Orthorhombic CaEuHg from first principles

The starting structure is that of Ca2In (Pnma), with the Ca on one of its sites replaced by Eu, and In replaced by Hg.

VASP relaxed the atoms and the lattice in PBE+U, with PBE PAW potentials (Ca_pv, Eu, Hg), a 520 eV cutoff, Gaussian smearing of 0.1 eV, U = 6 eV on Eu f and 4×5×3 k-points along the computed cell's own vectors. The spins are collinear and spin–orbit coupling is left out, so no moment has an orbital part. An atom's moment is the part within a sphere round it, so the atoms' moments needn't add up to the cell's. In a test, a search of spin orders like the one below ended with antiparallel spins for three in four known antiferromagnets, and with parallel ones for seven in eight ferromagnets.

Computing times, on virtual CPUs of a shared Intel Xeon server
Method | k-points | Work | Runs | Total CPU time
PBE+U (VASP) | 4×5×3 | 1 cell of 12 atoms, relaxed | 7 | 37 h
A total includes any relaxation, mostly from another method's geometry, and further runs for band edges, spin states, other properties or references, whose cells and meshes can differ.

The PBE+U formation energy is against the pure elements, each relaxed by the same method, and has no fitted corrections. In a test on known compounds, such values lay typically 0.05 eV per atom from measured enthalpies, and over 0.18 in one case of ten. It doesn't show whether the crystal is stable against other compounds.

The crystal is orthorhombic, Pnma (No. 62), with a = 8.121 Å, b = 5.140 Å, c = 9.898 Å. These and the sites are of the conventional cell, and the computed one has 12 atoms.

Element | Site | Position | Spin moment in PBE+U (μB)
Ca | 4c | 0.1458, 1/4, 0.9337 | 0.08
Eu | 4c | 0.0282, 1/4, 0.3244 | 6.80
Hg | 4c | 0.2431, 3/4, 0.1217 | 0.05

Net spin moment of the 12-atom cell: PBE+U gives 30.77 μB
Formation energy: PBE+U gives −0.399 eV/atom
Volume: PBE+U gives 34.43 Å³ per atom

In PBE+U the state given has parallel spins, and no gap or one of under 0.1 eV. Its spins started with sizes of 7 μB on Eu. The crystal was first relaxed from a start with parallel spins, and two other patterns of signs were then tried at that geometry. The first state is the one given. The nearest other had antiparallel spins that cancel, and lay 4 meV per atom of Eu above it. So small a difference leaves the true order open. The relaxation kept the symmetry of the atoms and their starting spins. Any distortions of under 0.02 Å were then averaged out.